Relaxed structures: Zn2SiO4

In Zn2SiO4, a fraction x of the Si atoms was replaced by Sn. Every composition used one cell of 14 atoms with 2 of these sites, and the atoms and the lattice relaxed.

Zn2SiO4 (I-42d), relaxed in AM05 (SIESTA):
{"group": "I-42d", "cell": {"a": 6.992, "c": 6.461}, "sites": [["O", "16e", 0.0029, 0.1996, 0.8623], ["Si", "4a", 0, 0, 0], ["Zn", "8d", 0.1672, 0.75, 0.625]]}

Zn4SnSiO8 (I-4), relaxed in HSE06 (our DFT code):
{"group": "I-4", "cell": {"a": 7.174, "c": 6.785}, "sites": [["O", "8g", 0.0234, 0.2809, 0.4131], ["O", "8g", 0.024, 0.1916, 0.8674], ["Si", "2a", 0, 0, 0], ["Sn", "2c", 0, 0.5, 0.25], ["Zn", "8g", 0.1404, 0.751, 0.6381]]}

Zn4SnSiO8 (I-4), relaxed in AM05 (SIESTA):
{"group": "I-4", "cell": {"a": 7.153, "c": 6.728}, "sites": [["O", "8g", 0.0061, 0.2653, 0.4018], ["O", "8g", 0.0131, 0.2022, 0.8745], ["Si", "2a", 0, 0, 0], ["Sn", "2c", 0, 0.5, 0.25], ["Zn", "8g", 0.1494, 0.7509, 0.639]]}

Zn2SnO4 (I-42d), relaxed in HSE06 (our DFT code):
{"group": "I-42d", "cell": {"a": 7.329, "c": 6.932}, "sites": [["O", "16e", 0.022, 0.2305, 0.8604], ["Sn", "4a", 0, 0, 0], ["Zn", "8d", 0.1268, 0.75, 0.625]]}

Zn2SnO4 (I-42d), relaxed in r2SCAN (our DFT code):
{"group": "I-42d", "cell": {"a": 7.294, "c": 6.695}, "sites": [["O", "16e", 0.0131, 0.244, 0.8745], ["Sn", "4a", 0, 0, 0], ["Zn", "8d", 0.1291, 0.75, 0.625]]}
